Computed properties of CoPd3Ge2 (P3m1)

CoPd3Ge2 was derived from PtNi3Ge2 (P3m1; itself made from Ni2Ge by substitution) by replacing Pt by Co, then replacing Ni by Pd.

Structure relaxed by PBEsol in the program VASP. Also run on that structure: r2SCAN (VASP). Relaxed separately: the machine-learned potential PET-OMat-S.

Computing times, on virtual CPUs of a shared Intel Xeon server
Method | k-points | One run
PBEsol (VASP) | 9×9×3 | 3.5 min on 12 CPUs
r2SCAN (VASP) | 9×9×3 | 11 min on 8 CPUs
OFR2 (VASP) | 9×9×3 | 6 min on 8 CPUs
PET-OMat-S | n/a | under 1 s on 1 CPU
One run is the wall time to compute the 12-atom cell from scratch, at fixed geometry with those k-points, plus any analysis of its bands, orbitals and charges, which differs between methods.

A machine-learned potential finds that this structure, once disturbed, distorts and gains at least 77 meV per atom. The spins were started parallel, and another order may lie lower.

data_CoPd3Ge2
_symmetry_space_group_name_H-M 'P3m1'
_symmetry_Int_Tables_number 156
_cell_length_a 4.147
_cell_length_b 4.147
_cell_length_c 11.266
_cell_angle_alpha 90
_cell_angle_beta 90
_cell_angle_gamma 120
loop_
_atom_site_label
_atom_site_fract_x
_atom_site_fract_y
_atom_site_fract_z
Pd1 0 0 0.1521
Pd2 0.6667 0.3333 0.3814
Pd3 0.3333 0.6667 0.0103
Pd4 0.3333 0.6667 0.2663
Pd5 0.6667 0.3333 0.8807
Pd6 0.3333 0.6667 0.7408
Ge1 0 0 0.3996
Ge2 0.6667 0.3333 0.1071
Ge3 0 0 0.8311
Ge4 0.6667 0.3333 0.6077
Co1 0 0 0.6162
Co2 0.3333 0.6667 0.5066

At 0 K, PET-OMat-S finds it unstable, with imaginary vibration in a supercell of 48 atoms (down to 40i cm⁻¹).

Property | Method and value
Formation energy (eV/atom) | PBEsol gives −0.344, PET-OMat-S gives −0.305
Spin moment per atom (μB) | PBEsol gives 0.12, r2SCAN gives 0.21
Volume per atom (Å³) | PBEsol gives 13.98, PET-OMat-S gives 14.66
Bulk modulus (GPa) | PET-OMat-S gives 138

It has no band gap in PBEsol, and the states at the Fermi level are mainly Co d and Pd d.